Relaxed structures from a DFT study of As on O's site in ZrO2 (P21/c)

They can include metastable forms and reference structures, such as a clean host or a free molecule. Learned potentials proposed many of the starting structures, and made any amorphous part.

A periodic cell (AsO47Zr24, charge +5), relaxed in r2SCAN:
72
Lattice="6.0144 -5.2253 -5.2696 6.0144 5.2253 -5.2696 3.4302 0 10.5104" pbc="T T T"
O 8.591 0.899 -7.107
Zr 10.284 -0.218 -6.826
Zr 7.35 -2.792 -6.364
Zr 7.336 2.383 -6.414
O 9.108 -1.753 -6.101
O 10.881 1.33 -5.348
O 11.433 -1.193 -5.194
O 6.211 3.948 -5.225
O 6.281 -1.267 -5.146
O 8.033 1.802 -4.455
O 8.081 -3.502 -4.388
Zr 9.778 -2.416 -4.203
Zr 9.757 2.827 -4.25
Zr 6.908 0.227 -3.759
Zr 11.719 0.219 -3.628
O 8.664 -0.816 -3.476
O 5.312 1.392 -2.774
O 5.622 -3.886 -2.671
O 10.347 1.363 -2.685
O 10.922 -1.357 -2.555
O 5.902 3.908 -2.562
O 5.787 -1.286 -2.546
O 12.757 0.716 -1.863
O 2.481 0.874 -1.826
O 7.6 0.835 -1.742
Zr 4.222 -0.129 -1.555
Zr 14.588 -0.139 -1.589
Zr 9.303 -0.252 -1.508
Zr 6.336 -2.609 -1.083
Zr 6.489 2.446 -1.147
O 8.222 -1.941 -0.905
O 8.337 3.595 -0.869
O 3.026 -1.688 -0.825
As 7.902 -4.898 -0.072
O 10.098 1.222 -0.094
O 4.955 1.337 -0.138
O 5.373 -1.198 0.043
O 10.531 -1.342 0.065
O 12.475 1.692 0.793
O 7.268 1.899 0.832
O 7.2 -3.462 0.908
Zr 9.107 2.732 1.027
Zr 9.036 -2.318 1.159
Zr 0.862 0.12 1.394
Zr 6.17 0.295 1.421
O 7.857 4.609 1.429
Zr 11.258 0.184 1.518
O 7.886 -0.774 1.682
O 13.001 -0.885 1.757
O 2.671 -0.793 1.889
O 9.622 -3.842 2.519
O 4.503 1.319 2.504
O 9.671 1.331 2.5
O 5.186 -1.484 2.571
O 10.035 3.888 2.641
O 10.153 -1.321 2.731
O 6.733 0.759 3.436
Zr 3.857 -0.4 3.503
Zr 8.545 -0.207 3.723
Zr 5.723 2.452 4.083
Zr 5.738 -2.915 4.18
O 7.42 3.415 4.23
O 7.465 -1.838 4.376
O 9.203 -3.985 5.124
O 9.176 1.26 5.107
O 3.644 0.989 5.214
O 4.705 -1.342 5.281
O 6.226 1.77 5.986
Zr 8.152 -2.396 6.342
Zr 8.084 2.783 6.3
Zr 5.224 0.163 6.809
O 6.939 -0.863 7.032

A periodic cell (AsO95Zr48, charge +5), relaxed in r2SCAN:
144
Lattice="-4.2916 10.4506 -5.2504 -4.2916 -10.4506 -5.2504 -6.8758 0 10.5295" pbc="T T T"
Zr -7.713 0.117 -9.101
O -8.973 1.335 -7.892
O -8.691 -1.322 -7.758
O -6.896 -4.314 -7.06
Zr -10.335 -0.217 -6.761
Zr -8.104 -2.821 -6.365
Zr -8.266 2.612 -6.296
O -6.287 -1.629 -6.084
O -6.378 3.296 -6.116
O -4.544 -9.218 -5.356
O -4.52 -3.972 -5.359
O -4.54 6.445 -5.363
As -6.71 0.349 -5.279
O -4.981 0.975 -5.268
O -9.71 1.309 -5.288
O -9.188 -1.219 -5.119
O -7.328 -3.391 -4.422
O -7.39 1.771 -4.302
Zr -5.62 -7.617 -4.159
Zr -5.523 -2.498 -4.202
Zr -10.82 -2.408 -4.151
Zr -5.65 8.028 -4.156
Zr -5.574 2.938 -4.055
O -6.766 -0.611 -3.787
Zr -8.531 -4.987 -3.741
Zr -3.362 -5.04 -3.718
Zr -3.366 0.151 -3.674
Zr -8.564 5.479 -3.693
Zr -3.378 5.45 -3.726
Zr -8.883 0.216 -3.553
O -6.793 -6.054 -3.485
O -6.79 4.398 -3.477
O -11.933 -0.818 -3.435
O -10.115 -3.863 -2.736
O -4.939 -3.879 -2.741
O -10.252 1.403 -2.651
O -4.971 1.397 -2.706
O -4.954 6.592 -2.726
O -4.598 -1.333 -2.572
O -4.534 -6.539 -2.515
O -9.682 -1.331 -2.484
O -9.627 3.893 -2.516
O -4.46 3.927 -2.499
O -7.816 -4.35 -1.817
O -2.666 -4.432 -1.757
O -7.868 0.817 -1.791
O -2.656 0.829 -1.808
O -7.794 6.096 -1.792
O -13.035 0.82 -1.736
Zr -6.116 -5.39 -1.538
Zr -6.045 -0.134 -1.482
Zr -6.056 5.043 -1.501
Zr -11.306 -0.213 -1.443
Zr -8.96 -2.81 -1.088
Zr -3.828 -2.829 -1.103
Zr -3.795 2.409 -1.086
Zr -8.973 2.451 -1.067
Zr -8.978 7.634 -1.098
O -7.206 -1.741 -0.933
O -7.201 3.467 -0.851
O -7.238 -6.963 -0.824
O -12.432 -1.77 -0.788
O -2.088 -1.779 -0.849
O -12.386 3.431 -0.793
O -2.055 3.462 -0.824
O -7.205 8.698 -0.831
O -10.546 -3.96 -0.109
O -5.402 -3.946 -0.111
O -10.535 1.265 -0.067
O -5.381 1.272 -0.094
O -10.532 6.476 -0.095
O -5.356 6.523 -0.112
O -10.1 -6.501 0.12
O -4.929 -6.46 0.112
O -10.083 -1.27 0.091
O -4.898 -1.247 0.086
O -10.061 3.944 0.118
O -4.893 3.977 0.108
O -8.273 -8.68 0.847
O -13.38 -3.492 0.833
O -8.225 -3.453 0.822
O -3.103 -3.444 0.837
O -8.2 1.797 0.835
O -3.042 1.751 0.829
O -8.234 6.988 0.841
O -13.381 1.688 0.933
Zr -11.617 -2.494 1.044
Zr -6.572 -7.587 1.115
Zr -6.462 -2.401 1.08
Zr -11.65 2.794 1.111
Zr -6.445 2.853 1.111
Zr -9.293 0.218 1.441
Zr -9.406 -5.027 1.52
Zr -4.227 0.212 1.541
Zr -9.396 5.424 1.529
O -7.578 -0.814 1.728
O -7.665 -6.062 1.81
O -2.439 -0.826 1.803
O -12.828 4.319 1.84
O -7.638 4.377 1.786
O -12.78 -0.863 1.899
O -10.972 -3.928 2.525
O -5.835 -3.866 2.527
O -5.799 1.355 2.529
O -10.993 6.52 2.537
O -10.288 -1.493 2.631
O -10.974 1.286 2.568
O -10.504 -6.607 2.737
O -5.308 -1.34 2.732
O -10.493 3.851 2.731
O -5.314 3.9 2.732
O -10.498 9.067 2.737
O -8.65 -4.457 3.465
Zr -11.648 -0.419 3.534
O -8.697 0.78 3.45
O -3.451 0.891 3.453
O -8.653 6.058 3.463
Zr -12.056 -5.457 3.723
Zr -6.896 -0.227 3.726
Zr -12.085 4.97 3.734
Zr -6.884 5.029 3.7
Zr -6.895 -5.463 3.752
Zr -9.729 2.443 4.107
Zr -4.694 2.394 4.15
Zr -9.86 7.562 4.143
Zr -9.855 -8.049 4.178
Zr -9.714 -2.934 4.181
O -8.021 -1.815 4.406
O -8.057 3.424 4.375
O -6.291 1.256 5.145
O -10.776 -1.337 5.316
O -10.915 -6.51 5.392
O -5.747 -1.269 5.368
O -10.952 3.892 5.364
O -10.936 9.145 5.352
O -9.264 1.744 6.024
O -9.046 -3.527 6.106
Zr -7.306 -2.427 6.363
Zr -7.363 2.801 6.366
Zr -5.131 0.206 6.784
O -8.532 -0.893 7.063
O -8.55 4.323 7.06
O -6.738 1.327 7.766
Zr -7.779 -0.245 8.978

A periodic cell (AsO47Zr24, charge +5), relaxed in HSE06:
72
Lattice="6.0144 -5.2253 -5.2696 6.0144 5.2253 -5.2696 3.4302 0 10.5104" pbc="T T T"
O 8.569 0.938 -7.157
Zr 10.244 -0.211 -6.876
Zr 7.287 -2.808 -6.378
Zr 7.32 2.348 -6.386
O 9.046 -1.664 -6.01
O 11.514 -1.22 -5.301
O 10.79 1.273 -5.315
O 6.178 3.884 -5.2
O 6.224 -1.303 -5.132
O 8.102 -3.511 -4.356
Zr 10.103 -2.347 -4.449
O 8.048 1.653 -4.448
Zr 9.671 2.835 -4.093
Zr 6.803 0.195 -3.747
Zr 12.093 0.23 -3.745
O 8.529 -1.281 -3.313
O 5.476 -3.974 -2.672
O 5.347 1.293 -2.748
O 10.484 1.348 -2.727
As 8.222 -2.873 -2.595
O 10.994 -1.293 -2.634
O 5.82 3.835 -2.592
O 5.771 -1.379 -2.487
O 12.905 0.985 -1.976
O 7.742 0.832 -1.912
O 2.522 0.94 -1.798
Zr 14.526 -0.243 -1.598
Zr 4.149 -0.221 -1.526
Zr 9.49 -0.154 -1.51
Zr 6.595 2.351 -1.19
Zr 6.166 -2.763 -0.931
O 8.237 -1.78 -0.888
O 8.223 3.536 -0.792
O 2.958 -1.685 -0.687
O 10.105 1.243 -0.109
O 4.959 1.273 -0.099
O 10.502 -1.31 0.098
O 5.286 -1.291 0.154
O 7.313 -3.669 0.515
O 12.466 1.627 0.726
O 7.289 1.67 0.711
Zr 8.998 -2.494 1.065
Zr 8.966 2.807 1.126
Zr 0.759 0.02 1.397
Zr 6.203 0.132 1.457
Zr 11.197 0.201 1.528
O 7.76 -0.991 1.766
O 12.888 -0.951 1.844
O 7.75 4.283 1.833
O 2.512 -0.802 2.006
O 9.644 -3.898 2.497
O 9.602 1.301 2.508
O 3.887 1.649 2.693
O 10.091 3.857 2.738
O 10.056 -1.358 2.753
O 4.925 -1.312 2.75
O 6.613 0.878 3.307
Zr 8.504 -0.233 3.726
Zr 3.533 -0.351 3.847
Zr 5.672 -2.863 4.171
Zr 5.618 2.449 4.197
O 7.32 -1.684 4.498
O 7.281 3.523 4.47
O 9.229 -3.991 5.12
O 9.151 1.224 5.117
O 4.055 1.199 5.173
O 4.559 -1.339 5.403
O 6.372 1.672 6.018
Zr 8.041 2.77 6.342
Zr 8.077 -2.422 6.354
Zr 5.19 0.182 6.813
O 6.877 -0.95 7.149

A periodic cell (AsO47Zr24, charge +4, net moment 1 μB), relaxed in HSE06:
72
Lattice="6.0144 -5.2253 -5.2696 6.0144 5.2253 -5.2696 3.4302 0 10.5104" pbc="T T T"
O 8.524 0.901 -7.099
Zr 10.139 -0.186 -6.762
Zr 7.319 -2.791 -6.407
Zr 7.317 2.4 -6.366
O 9.07 -1.731 -6.073
O 10.852 1.311 -5.375
O 6.206 3.945 -5.152
O 6.255 -1.274 -5.147
O 11.391 -1.296 -5.148
O 8.106 -3.492 -4.453
O 8.049 1.783 -4.436
Zr 9.79 -2.37 -4.168
Zr 9.77 2.814 -4.162
Zr 6.903 0.217 -3.753
Zr 12.022 0.25 -3.706
O 8.64 -0.832 -3.483
O 5.33 1.473 -2.765
O 5.666 -3.833 -2.696
O 10.457 1.351 -2.723
O 10.942 -1.334 -2.548
O 5.747 -1.247 -2.517
O 6.136 4.117 -2.26
O 2.47 0.906 -1.857
O 7.64 0.828 -1.801
O 12.808 0.831 -1.849
Zr 4.133 -0.196 -1.555
Zr 14.54 -0.206 -1.614
Zr 9.401 -0.219 -1.548
Zr 6.407 2.211 -1.094
Zr 6.367 -2.6 -1.017
As 7.135 4.991 -1.027
O 8.236 -1.867 -0.938
O 3.003 -1.695 -0.768
O 8.192 3.599 -0.842
O 4.904 1.242 -0.126
O 10.077 1.265 -0.102
O 10.533 -1.278 0.077
O 5.344 -1.244 0.093
O 7.175 -3.4 0.823
O 7.28 1.745 0.755
O 12.454 1.684 0.8
Zr 8.966 -2.424 1.061
Zr 9.019 2.805 1.14
Zr 0.909 0.217 1.318
Zr 6.152 0.226 1.487
Zr 11.214 0.196 1.495
O 7.843 -0.845 1.743
O 7.788 4.375 1.723
O 13.09 -0.864 1.835
O 2.672 -0.777 1.911
O 9.612 -3.879 2.458
O 4.514 1.338 2.481
O 9.657 1.343 2.496
O 5.094 -1.403 2.686
O 10.131 -1.337 2.714
O 10.094 3.877 2.714
O 6.771 0.83 3.419
Zr 3.789 -0.236 3.63
Zr 8.532 -0.232 3.704
Zr 5.609 2.433 4.104
Zr 5.682 -2.893 4.19
O 7.383 -1.763 4.445
O 7.349 3.455 4.353
O 9.213 -3.959 5.076
O 4.039 1.224 5.09
O 9.188 1.251 5.107
O 4.551 -1.318 5.328
O 6.318 1.749 6.013
Zr 8.006 2.756 6.224
Zr 8.122 -2.371 6.343
Zr 5.166 0.207 6.765
O 6.883 -0.879 7.056

A periodic cell (AsO47Zr24, charge +3), relaxed in HSE06:
72
Lattice="6.0144 -5.2253 -5.2696 6.0144 5.2253 -5.2696 3.4302 0 10.5104" pbc="T T T"
O 8.535 0.891 -7.1
Zr 10.163 -0.209 -6.731
Zr 7.305 -2.805 -6.399
Zr 7.33 2.393 -6.368
As 13.199 -0.127 -6.323
O 9.017 -1.725 -6.071
O 10.823 1.319 -5.375
O 11.27 -1.353 -5.109
O 6.245 -1.273 -5.138
O 6.214 3.935 -5.143
O 8.088 -3.505 -4.46
O 8.05 1.772 -4.445
Zr 9.792 2.792 -4.164
Zr 9.763 -2.373 -4.144
Zr 12.046 0.208 -3.79
Zr 6.895 0.232 -3.74
O 8.615 -0.835 -3.46
O 5.333 1.49 -2.755
O 5.645 -3.827 -2.682
O 10.465 1.33 -2.739
O 10.937 -1.339 -2.531
O 5.752 -1.242 -2.511
O 6.129 4.125 -2.241
O 12.812 0.817 -1.877
O 2.471 0.9 -1.859
O 7.643 0.864 -1.796
Zr 9.406 -0.204 -1.551
Zr 14.537 -0.209 -1.608
Zr 4.14 -0.198 -1.549
Zr 6.409 2.262 -1.069
Zr 6.373 -2.606 -1.017
O 8.238 -1.847 -0.928
O 3.02 -1.716 -0.801
O 8.208 3.628 -0.843
O 4.909 1.23 -0.126
O 10.084 1.273 -0.113
O 10.539 -1.271 0.087
O 5.352 -1.248 0.088
O 12.457 1.677 0.786
O 7.277 1.762 0.766
O 7.159 -3.346 0.852
Zr 8.961 -2.414 1.065
Zr 9.033 2.812 1.125
Zr 0.937 0.194 1.365
Zr 6.142 0.228 1.484
Zr 11.229 0.196 1.505
O 7.85 -0.818 1.738
O 7.803 4.359 1.731
O 13.089 -0.873 1.848
O 2.711 -0.812 1.832
O 9.609 -3.883 2.456
O 4.51 1.333 2.483
O 9.666 1.344 2.492
O 5.095 -1.414 2.675
O 10.12 -1.341 2.718
O 10.103 3.877 2.712
O 6.772 0.834 3.419
Zr 3.755 -0.241 3.621
Zr 8.529 -0.23 3.704
Zr 5.602 2.431 4.108
Zr 5.69 -2.908 4.155
O 7.392 -1.776 4.428
O 7.345 3.458 4.363
O 9.203 -3.973 5.092
O 4.037 1.229 5.092
O 9.185 1.249 5.108
O 4.566 -1.313 5.323
O 6.323 1.748 6.015
Zr 8.015 2.764 6.23
Zr 8.127 -2.382 6.344
Zr 5.17 0.207 6.759
O 6.895 -0.874 7.043

A periodic cell (AsO47Zr24, charge +2, net moment 1 μB), relaxed in HSE06:
72
Lattice="6.0144 -5.2253 -5.2696 6.0144 5.2253 -5.2696 3.4302 0 10.5104" pbc="T T T"
O 8.563 0.912 -7.103
Zr 10.247 -0.219 -6.775
Zr 7.315 -2.804 -6.387
Zr 7.355 2.402 -6.391
O 9.016 -1.726 -6.089
O 10.838 1.33 -5.367
O 6.241 -1.261 -5.159
O 6.259 3.969 -5.186
O 11.252 -1.352 -5.143
O 8.049 -3.498 -4.417
O 8.053 1.806 -4.435
Zr 9.754 -2.399 -4.169
Zr 9.786 2.832 -4.165
Zr 6.905 0.24 -3.763
Zr 11.974 0.149 -3.744
O 8.631 -0.832 -3.478
O 5.328 1.382 -2.767
O 5.54 -3.837 -2.728
O 10.449 1.331 -2.748
O 5.766 -1.266 -2.549
O 10.939 -1.342 -2.529
O 5.862 3.918 -2.51
O 12.836 0.869 -1.919
O 2.484 0.903 -1.843
O 7.631 0.865 -1.822
Zr 4.179 -0.171 -1.559
Zr 9.37 -0.2 -1.556
Zr 14.564 -0.208 -1.616
Zr 6.339 -2.618 -1.091
Zr 6.431 2.358 -1.138
O 8.215 -1.821 -0.931
O 8.222 3.53 -0.903
O 3.04 -1.692 -0.784
As 7.478 -5.094 -0.576
O 4.914 1.255 -0.145
O 10.086 1.279 -0.137
O 10.532 -1.251 0.082
O 5.375 -1.242 0.073
O 7.261 -3.469 0.725
O 7.277 1.757 0.742
O 12.444 1.7 0.757
Zr 9.015 -2.375 1.048
Zr 9.021 2.813 1.078
Zr 0.878 0.157 1.427
Zr 11.233 0.22 1.509
Zr 6.141 0.254 1.455
O 7.83 -0.858 1.733
O 12.972 -0.858 1.823
O 7.758 4.277 1.808
O 2.668 -0.76 1.895
O 9.627 -3.869 2.436
O 4.534 1.339 2.471
O 9.661 1.352 2.477
O 5.094 -1.428 2.649
O 10.114 -1.334 2.716
O 10.116 3.888 2.69
O 6.811 0.87 3.392
Zr 3.786 -0.22 3.65
Zr 8.543 -0.213 3.699
Zr 5.681 -2.894 4.133
Zr 5.689 2.445 4.134
O 7.378 -1.741 4.418
O 7.371 3.528 4.442
O 9.193 -3.963 5.09
O 4.169 1.287 5.095
O 9.215 1.276 5.095
O 4.581 -1.278 5.324
O 6.417 1.762 6.048
Zr 8.115 -2.38 6.318
Zr 8.105 2.846 6.336
Zr 5.22 0.241 6.755
O 6.9 -0.883 7.054

A periodic cell (AsO47Zr24, charge +1), relaxed in HSE06:
72
Lattice="6.0144 -5.2253 -5.2696 6.0144 5.2253 -5.2696 3.4302 0 10.5104" pbc="T T T"
O 8.556 0.909 -7.092
Zr 10.277 -0.204 -6.766
Zr 7.322 -2.795 -6.383
Zr 7.359 2.412 -6.394
O 9.03 -1.726 -6.091
O 10.792 1.347 -5.361
O 6.24 -1.252 -5.174
O 6.262 3.982 -5.178
O 11.277 -1.35 -5.15
O 8.036 -3.467 -4.404
O 8.032 1.83 -4.413
Zr 9.777 -2.413 -4.174
Zr 9.78 2.838 -4.149
Zr 6.909 0.233 -3.766
Zr 11.999 0.124 -3.748
O 8.648 -0.825 -3.503
O 5.451 -3.822 -2.771
O 10.458 1.317 -2.751
O 5.342 1.39 -2.765
O 5.756 -1.262 -2.572
O 10.941 -1.363 -2.533
O 5.872 3.928 -2.515
O 12.855 0.882 -1.933
O 7.599 0.779 -1.812
O 2.483 0.906 -1.829
Zr 9.37 -0.216 -1.564
Zr 14.566 -0.222 -1.61
Zr 4.193 -0.151 -1.55
Zr 6.306 -2.631 -1.124
Zr 6.513 2.38 -1.142
O 8.353 3.301 -0.988
O 8.218 -1.824 -0.934
O 3.04 -1.685 -0.785
As 7.481 -4.891 -0.588
O 10.109 1.242 -0.137
O 4.911 1.267 -0.137
O 10.54 -1.262 0.085
O 5.353 -1.227 0.084
O 7.238 -3.437 0.712
O 7.261 1.742 0.754
O 12.443 1.704 0.751
Zr 9.023 -2.363 1.04
Zr 8.995 2.814 1.04
Zr 0.866 0.183 1.451
Zr 6.107 0.245 1.459
Zr 11.239 0.223 1.511
O 7.823 -0.863 1.731
O 12.973 -0.856 1.836
O 2.656 -0.733 1.893
O 7.727 4.207 1.873
O 9.622 -3.865 2.429
O 4.525 1.317 2.486
O 9.662 1.355 2.464
O 5.078 -1.434 2.661
O 10.117 -1.333 2.708
O 10.121 3.897 2.694
O 6.823 0.877 3.39
Zr 3.722 -0.251 3.709
Zr 8.547 -0.206 3.687
Zr 5.669 -2.906 4.119
Zr 5.695 2.433 4.135
O 7.368 -1.733 4.402
O 7.36 3.544 4.48
O 9.198 -3.955 5.082
O 4.192 1.29 5.102
O 9.214 1.282 5.087
O 4.601 -1.28 5.344
O 6.431 1.755 6.058
Zr 8.102 -2.367 6.303
Zr 8.115 2.854 6.352
Zr 5.218 0.243 6.763
O 6.897 -0.875 7.059

A periodic cell (AsO47Zr24, net moment 1 μB), relaxed in HSE06:
72
Lattice="6.0144 -5.2253 -5.2696 6.0144 5.2253 -5.2696 3.4302 0 10.5104" pbc="T T T"
O 8.535 0.873 -7.086
Zr 10.286 -0.196 -6.794
Zr 7.322 -2.796 -6.368
Zr 7.363 2.399 -6.385
O 9.047 -1.726 -6.09
O 10.761 1.353 -5.372
O 6.24 -1.261 -5.157
O 11.317 -1.297 -5.16
O 6.26 3.969 -5.171
O 8.066 -3.469 -4.41
O 8.031 1.805 -4.403
Zr 9.815 -2.392 -4.179
Zr 9.79 2.817 -4.14
Zr 12.102 0.214 -3.821
Zr 6.905 0.213 -3.748
O 8.641 -0.852 -3.478
O 5.366 -3.819 -2.785
O 5.344 1.361 -2.765
O 10.471 1.297 -2.748
O 5.827 3.856 -2.553
O 10.962 -1.37 -2.545
O 5.754 -1.275 -2.55
O 12.823 0.787 -1.854
O 7.598 0.751 -1.783
O 2.479 0.9 -1.819
Zr 9.398 -0.243 -1.56
Zr 14.575 -0.234 -1.592
Zr 4.192 -0.146 -1.545
Zr 11.688 2.296 -1.156
Zr 6.286 -2.616 -1.063
Zr 6.546 2.381 -1.137
As 7.374 -4.896 -0.984
O 8.463 3.175 -0.978
O 8.195 -1.836 -0.889
O 3.051 -1.718 -0.816
O 10.12 1.201 -0.12
O 4.926 1.298 -0.143
O 10.523 -1.297 0.082
O 5.317 -1.182 0.103
O 12.413 1.718 0.775
O 7.224 1.81 0.804
O 7.063 -3.217 1.007
Zr 9.011 2.801 1.041
Zr 8.921 -2.402 1.071
Zr 0.902 0.196 1.479
Zr 11.217 0.192 1.51
Zr 6.101 0.256 1.483
O 7.868 -0.745 1.721
O 12.962 -0.86 1.798
O 2.688 -0.782 1.828
O 7.815 4.32 1.775
O 9.613 -3.877 2.463
O 4.511 1.314 2.501
O 9.657 1.352 2.482
O 5.085 -1.443 2.666
O 10.1 -1.351 2.72
O 10.137 3.881 2.706
O 6.785 0.841 3.439
Zr 3.7 -0.295 3.719
Zr 8.537 -0.204 3.696
Zr 5.646 2.426 4.152
O 7.389 -1.781 4.372
O 7.381 3.469 4.422
O 9.207 -3.963 5.095
O 4.121 1.254 5.128
O 9.208 1.267 5.102
O 4.624 -1.291 5.354
O 6.393 1.763 6.072
Zr 8.086 -2.382 6.318
Zr 8.115 2.831 6.337
Zr 5.197 0.237 6.771
O 6.907 -0.851 7.045

A periodic cell (AsO47Zr24, charge -1), relaxed in HSE06:
72
Lattice="6.0144 -5.2253 -5.2696 6.0144 5.2253 -5.2696 3.4302 0 10.5104" pbc="T T T"
O 8.555 0.872 -7.09
Zr 10.337 -0.191 -6.823
Zr 7.333 -2.8 -6.363
Zr 7.387 2.4 -6.386
O 9.05 -1.717 -6.096
O 10.771 1.365 -5.365
O 6.243 -1.256 -5.159
O 6.258 3.96 -5.194
O 11.305 -1.288 -5.149
O 8.066 -3.475 -4.423
O 8.044 1.805 -4.408
Zr 9.81 -2.384 -4.185
Zr 9.812 2.826 -4.142
Zr 12.124 0.243 -3.835
Zr 6.905 0.22 -3.742
O 8.632 -0.859 -3.459
O 5.318 -3.818 -2.812
O 5.342 1.32 -2.782
O 10.478 1.305 -2.748
O 5.728 3.757 -2.646
O 10.959 -1.36 -2.545
O 5.775 -1.292 -2.543
O 7.606 0.787 -1.785
O 12.814 0.774 -1.833
O 2.494 0.901 -1.82
Zr 9.403 -0.229 -1.554
Zr 14.575 -0.231 -1.588
Zr 4.224 -0.134 -1.548
As 7.284 -4.925 -1.113
Zr 6.587 2.461 -1.139
Zr 6.325 -2.625 -1.043
O 8.566 3.108 -0.973
O 8.195 -1.793 -0.851
O 3.069 -1.717 -0.829
O 4.948 1.325 -0.152
O 10.141 1.187 -0.109
O 10.527 -1.301 0.082
O 5.324 -1.161 0.112
O 12.402 1.746 0.774
O 7.224 1.855 0.816
Zr 9.034 2.8 1.046
O 7.038 -3.167 1.094
Zr 8.91 -2.401 1.083
Zr 0.898 0.175 1.5
Zr 11.231 0.19 1.509
Zr 6.098 0.278 1.484
O 7.879 -0.707 1.714
O 7.844 4.359 1.747
O 12.944 -0.858 1.761
O 2.697 -0.789 1.798
O 9.621 -3.878 2.473
O 4.503 1.324 2.502
O 9.668 1.357 2.49
O 5.073 -1.418 2.675
O 10.094 -1.353 2.718
O 10.149 3.881 2.705
O 6.787 0.85 3.439
Zr 3.637 -0.29 3.731
Zr 8.538 -0.199 3.69
Zr 5.669 -2.911 4.105
Zr 5.623 2.426 4.146
O 7.394 -1.78 4.353
O 7.376 3.455 4.389
O 9.199 -3.961 5.09
O 4.101 1.258 5.136
O 9.216 1.265 5.096
O 4.637 -1.274 5.36
O 6.375 1.757 6.061
Zr 8.091 -2.381 6.317
Zr 8.107 2.804 6.306
Zr 5.198 0.235 6.773
O 6.922 -0.84 7.039

A periodic cell (AsO47Zr24, charge +5), relaxed in DD-RSH-CAM:
72
Lattice="6.0144 -5.2253 -5.2696 6.0144 5.2253 -5.2696 3.4302 0 10.5104" pbc="T T T"
O 8.582 0.955 -7.18
Zr 10.241 -0.21 -6.879
Zr 7.289 -2.808 -6.382
Zr 7.327 2.348 -6.388
O 9.038 -1.655 -5.994
O 11.508 -1.216 -5.297
O 10.801 1.275 -5.322
O 6.162 3.878 -5.192
O 6.209 -1.307 -5.121
Zr 10.101 -2.336 -4.452
O 8.061 1.642 -4.473
O 8.099 -3.51 -4.344
Zr 9.672 2.833 -4.096
Zr 6.81 0.2 -3.748
Zr 12.098 0.231 -3.742
O 8.528 -1.291 -3.3
O 5.363 1.293 -2.757
O 5.476 -3.981 -2.679
O 10.499 1.347 -2.733
As 8.221 -2.873 -2.609
O 10.987 -1.283 -2.625
O 5.807 3.839 -2.589
O 5.747 -1.376 -2.483
O 12.917 0.999 -1.992
O 7.755 0.853 -1.939
O 2.535 0.958 -1.815
Zr 14.522 -0.245 -1.596
Zr 4.145 -0.223 -1.526
Zr 9.485 -0.155 -1.508
Zr 6.598 2.35 -1.189
Zr 6.174 -2.763 -0.937
O 8.232 -1.769 -0.873
O 8.213 3.544 -0.776
O 2.947 -1.664 -0.668
O 10.126 1.238 -0.12
O 4.966 1.282 -0.096
O 10.492 -1.32 0.107
O 5.284 -1.294 0.156
O 7.316 -3.67 0.511
O 7.318 1.635 0.678
O 12.478 1.612 0.705
Zr 8.993 -2.499 1.063
Zr 8.963 2.807 1.124
Zr 0.759 0.014 1.397
Zr 6.22 0.125 1.449
Zr 11.204 0.202 1.524
O 7.755 -1.009 1.792
O 12.871 -0.972 1.865
O 7.738 4.263 1.852
O 2.502 -0.818 2.019
O 9.659 -3.902 2.487
O 9.616 1.299 2.498
O 3.861 1.673 2.701
O 10.075 3.858 2.746
O 10.043 -1.358 2.77
O 4.913 -1.309 2.755
O 6.611 0.901 3.276
Zr 8.505 -0.236 3.73
Zr 3.529 -0.355 3.847
Zr 5.679 -2.865 4.168
Zr 5.624 2.452 4.204
O 7.306 -1.663 4.521
O 7.267 3.543 4.496
O 9.249 -3.992 5.109
O 9.171 1.22 5.109
O 4.071 1.198 5.169
O 4.54 -1.338 5.407
O 6.389 1.647 5.995
Zr 8.035 2.771 6.344
Zr 8.067 -2.418 6.357
Zr 5.19 0.183 6.812
O 6.858 -0.968 7.173

A periodic cell (AsO47Zr24, charge +4, net moment 1 μB), relaxed in DD-RSH-CAM:
72
Lattice="6.0144 -5.2253 -5.2696 6.0144 5.2253 -5.2696 3.4302 0 10.5104" pbc="T T T"
O 8.542 0.929 -7.129
Zr 10.122 -0.189 -6.756
Zr 7.322 -2.795 -6.41
Zr 7.322 2.4 -6.368
O 9.043 -1.699 -6.04
O 10.858 1.314 -5.387
O 6.238 -1.277 -5.134
O 11.377 -1.292 -5.141
O 6.193 3.938 -5.14
O 8.136 -3.52 -4.486
O 8.075 1.749 -4.468
Zr 9.792 -2.365 -4.168
Zr 9.769 2.815 -4.163
Zr 6.91 0.218 -3.757
Zr 12.025 0.255 -3.703
O 8.622 -0.867 -3.451
O 5.356 1.476 -2.775
O 5.688 -3.824 -2.719
O 10.467 1.345 -2.731
O 10.929 -1.336 -2.535
O 5.73 -1.233 -2.506
O 6.123 4.125 -2.244
O 2.494 0.94 -1.892
O 12.829 0.865 -1.876
O 7.662 0.854 -1.836
Zr 14.534 -0.209 -1.611
Zr 4.121 -0.203 -1.549
Zr 9.399 -0.223 -1.545
Zr 6.419 2.202 -1.097
As 7.133 4.991 -1.054
Zr 6.362 -2.598 -1.019
O 8.213 -1.826 -0.899
O 8.173 3.616 -0.822
O 2.981 -1.665 -0.738
O 4.924 1.237 -0.139
O 10.098 1.264 -0.114
O 5.337 -1.255 0.103
O 10.523 -1.284 0.089
O 7.3 1.711 0.727
O 7.186 -3.42 0.802
O 12.472 1.657 0.77
Zr 8.958 -2.419 1.064
Zr 9.014 2.804 1.145
Zr 0.915 0.221 1.305
Zr 6.154 0.223 1.498
Zr 11.219 0.199 1.491
O 7.826 -0.871 1.777
O 7.769 4.346 1.756
O 13.076 -0.893 1.865
O 2.659 -0.798 1.929
O 9.625 -3.884 2.442
O 4.519 1.333 2.476
O 9.674 1.342 2.483
O 5.083 -1.402 2.697
O 10.119 -1.332 2.729
O 10.078 3.88 2.722
O 6.799 0.865 3.388
Zr 3.785 -0.242 3.629
Zr 8.525 -0.232 3.707
Zr 5.617 2.426 4.104
Zr 5.686 -2.888 4.189
O 7.326 3.489 4.386
O 7.364 -1.731 4.478
O 9.233 -3.957 5.062
O 4.056 1.232 5.076
O 9.203 1.256 5.095
O 4.525 -1.317 5.338
O 6.343 1.714 5.983
Zr 8.001 2.754 6.221
Zr 8.113 -2.365 6.348
Zr 5.17 0.211 6.76
O 6.86 -0.908 7.088
